Relaxed structures: HfPtNiZn

Films of HfPtNiZn with (100) faces were cut to different thicknesses. Each has the bulk's composition, and bare surfaces. The in-plane lattice was held at the bulk's, and all atoms relaxed.

The (100) surface of HfPtNiZn (I-4m2), 4.0 Å film, relaxed in r2SCAN:
8
Lattice="3.9814 0 0 0 7.4856 0 0 0 14.9792" pbc="T T F"
Zn 1.991 0.24 6.374
Pt 0 5.518 6.399
Hf 1.991 3.542 6.553
Ni 0 1.928 6.941
Ni 1.991 5.671 8.038
Hf 0 7.285 8.427
Pt 1.991 1.775 8.581
Zn 0 3.983 8.605

The (100) surface of HfPtNiZn (I-4m2), 4.0 Å film, relaxed in PBEsol:
8
Lattice="3.9562 0 0 0 7.4667 0 0 0 14.9792" pbc="T T F"
Zn 1.978 0.188 6.382
Pt 0 5.539 6.439
Hf 1.978 3.566 6.536
Ni 0 1.906 6.898
Ni 1.978 5.64 8.082
Hf 0 7.3 8.444
Pt 1.978 1.806 8.54
Zn 0 3.922 8.597

The (100) surface of HfPtNiZn (I-4m2), 5.9 Å film, relaxed in r2SCAN:
12
Lattice="3.9814 0 0 0 7.4856 0 0 0 16.9584" pbc="T T F"
Zn 1.991 7.481 6.346
Hf 1.991 3.72 6.387
Pt 0 5.613 6.613
Ni 0 1.981 6.696
Hf 0 0.026 8.479
Pt 1.991 1.928 8.479
Zn 0 3.762 8.479
Ni 1.991 5.349 8.479
Ni 0 1.981 10.262
Pt 0 5.613 10.345
Hf 1.991 3.72 10.572
Zn 1.991 7.481 10.612

The (100) surface of HfPtNiZn (I-4m2), 5.9 Å film, relaxed in PBEsol:
12
Lattice="3.9562 0 0 0 7.4667 0 0 0 16.9584" pbc="T T F"
Zn 1.978 0.013 6.367
Hf 1.978 3.714 6.392
Pt 0 5.586 6.618
Ni 0 1.945 6.719
Hf 0 0.015 8.479
Pt 1.978 1.95 8.479
Zn 0 3.758 8.479
Ni 1.978 5.362 8.479
Ni 0 1.945 10.24
Pt 0 5.586 10.34
Zn 1.978 0.013 10.592
Hf 1.978 3.714 10.567

The (100) surface of HfPtNiZn (I-4m2), 7.9 Å film, relaxed in r2SCAN:
16
Lattice="3.9814 0 0 0 7.4856 0 0 0 18.9375" pbc="T T F"
Zn 1.991 7.484 6.301
Hf 1.991 3.728 6.411
Pt 0 5.574 6.574
Ni 0 1.973 6.678
Hf 0 0 8.398
Pt 1.991 1.908 8.468
Zn 0 3.769 8.48
Ni 1.991 5.507 8.497
Ni 0 1.764 10.441
Zn 1.991 0.026 10.458
Hf 1.991 3.743 10.539
Pt 0 5.65 10.47
Ni 1.991 5.716 12.26
Pt 1.991 1.831 12.364
Hf 0 7.471 12.526
Zn 0 3.741 12.636

The (100) surface of HfPtNiZn (I-4m2), 7.9 Å film, relaxed in PBEsol:
16
Lattice="3.9562 0 0 0 7.4667 0 0 0 18.9375" pbc="T T F"
Zn 1.978 0.009 6.323
Hf 1.978 3.718 6.426
Pt 0 5.556 6.592
Ni 0 1.955 6.701
Hf 0 7.466 8.405
Pt 1.978 1.908 8.477
Zn 0 3.759 8.491
Ni 1.978 5.496 8.5
Zn 1.978 0.025 10.446
Ni 0 1.763 10.438
Hf 1.978 3.732 10.532
Pt 0 5.642 10.461
Ni 1.978 5.688 12.237
Pt 1.978 1.823 12.346
Hf 0 7.451 12.511
Zn 0 3.742 12.615

The (100) surface of HfPtNiZn (I-4m2), 9.9 Å film, relaxed in r2SCAN:
20
Lattice="3.9814 0 0 0 7.4856 0 0 0 20.9167" pbc="T T F"
Zn 1.991 7.475 6.317
Hf 1.991 3.737 6.388
Pt 0 5.583 6.565
Ni 0 1.956 6.682
Zn 0 3.772 8.437
Hf 0 7.48 8.421
Pt 1.991 1.899 8.463
Ni 1.991 5.532 8.484
Zn 1.991 0.006 10.458
Ni 0 1.851 10.458
Hf 1.991 3.736 10.458
Pt 0 5.622 10.458
Ni 1.991 5.532 12.432
Pt 1.991 1.899 12.454
Zn 0 3.772 12.479
Hf 0 7.48 12.496
Ni 0 1.956 14.234
Pt 0 5.583 14.352
Hf 1.991 3.737 14.529
Zn 1.991 7.475 14.599

The (100) surface of HfPtNiZn (I-4m2), 9.9 Å film, relaxed in PBEsol:
20
Lattice="3.9562 0 0 0 7.4667 0 0 0 20.9167" pbc="T T F"
Zn 1.978 0.005 6.348
Hf 1.978 3.723 6.41
Pt 0 5.568 6.591
Ni 0 1.934 6.713
Hf 0 7.459 8.438
Pt 1.978 1.9 8.478
Zn 0 3.762 8.454
Ni 1.978 5.52 8.49
Zn 1.978 0.007 10.458
Ni 0 1.849 10.458
Hf 1.978 3.73 10.458
Pt 0 5.605 10.458
Pt 1.978 1.9 12.438
Ni 1.978 5.52 12.426
Zn 0 3.762 12.463
Hf 0 7.459 12.478
Ni 0 1.934 14.203
Pt 0 5.568 14.326
Hf 1.978 3.723 14.506
Zn 1.978 0.005 14.569
